Relaxed structures: NbAl3

Biaxial strain was applied to NbAl3 in the (001) plane. Positive strain is tensile. The atoms and the rest of the lattice relaxed, so that the only stress is the imposed one.

NbAl3 (I4/mmm), relaxed in MS2 (VASP):
{"group": "I4/mmm", "cell": {"a": 3.831, "c": 8.599}, "sites": [["Al", "2b", 0, 0, 0.5], ["Al", "4d", 0, 0.5, 0.25], ["Nb", "2a", 0, 0, 0]]}

NbAl3 (I4/mmm), +0.75% biaxial strain in the (001) plane, relaxed in PBEsol (GPAW):
{"group": "I4/mmm", "cell": {"a": 3.854, "c": 8.549}, "sites": [["Al", "2b", 0, 0, 0.5], ["Al", "4d", 0, 0.5, 0.25], ["Nb", "2a", 0, 0, 0]]}

NbAl3 (I4/mmm), +0.75% biaxial strain in the (001) plane, relaxed in MS2 (VASP):
{"group": "I4/mmm", "cell": {"a": 3.86, "c": 8.576}, "sites": [["Al", "2b", 0, 0, 0.5], ["Al", "4d", 0, 0.5, 0.25], ["Nb", "2a", 0, 0, 0]]}

NbAl3 (I4/mmm), +1.5% biaxial strain in the (001) plane, relaxed in PBEsol (GPAW):
{"group": "I4/mmm", "cell": {"a": 3.883, "c": 8.526}, "sites": [["Al", "2b", 0, 0, 0.5], ["Al", "4d", 0, 0.5, 0.25], ["Nb", "2a", 0, 0, 0]]}

NbAl3 (I4/mmm), +1.5% biaxial strain in the (001) plane, relaxed in MS2 (VASP):
{"group": "I4/mmm", "cell": {"a": 3.889, "c": 8.553}, "sites": [["Al", "2b", 0, 0, 0.5], ["Al", "4d", 0, 0.5, 0.25], ["Nb", "2a", 0, 0, 0]]}

NbAl3 (I4/mmm), +2.25% biaxial strain in the (001) plane, relaxed in PBEsol (GPAW):
{"group": "I4/mmm", "cell": {"a": 3.912, "c": 8.502}, "sites": [["Al", "2b", 0, 0, 0.5], ["Al", "4d", 0, 0.5, 0.25], ["Nb", "2a", 0, 0, 0]]}

NbAl3 (I4/mmm), +2.25% biaxial strain in the (001) plane, relaxed in LDA (VASP):
{"group": "I4/mmm", "cell": {"a": 3.883, "c": 8.449}, "sites": [["Al", "2b", 0, 0, 0.5], ["Al", "4d", 0, 0.5, 0.25], ["Nb", "2a", 0, 0, 0]]}

NbAl3 (I4/mmm), +2.25% biaxial strain in the (001) plane, relaxed in MS2 (VASP):
{"group": "I4/mmm", "cell": {"a": 3.918, "c": 8.528}, "sites": [["Al", "2b", 0, 0, 0.5], ["Al", "4d", 0, 0.5, 0.25], ["Nb", "2a", 0, 0, 0]]}

NbAl3 (I4/mmm), +2.25% biaxial strain in the (001) plane, other dimensions held, relaxed in PBEsol (GPAW):
{"group": "I4/mmm", "cell": {"a": 3.912, "c": 8.572}, "sites": [["Al", "2b", 0, 0, 0.5], ["Al", "4d", 0, 0.5, 0.25], ["Nb", "2a", 0, 0, 0]]}

NbAl3 (I4/mmm), +2.25% biaxial strain in the (001) plane, other dimensions held, relaxed in MS2 (VASP):
{"group": "I4/mmm", "cell": {"a": 3.918, "c": 8.6}, "sites": [["Al", "2b", 0, 0, 0.5], ["Al", "4d", 0, 0.5, 0.25], ["Nb", "2a", 0, 0, 0]]}
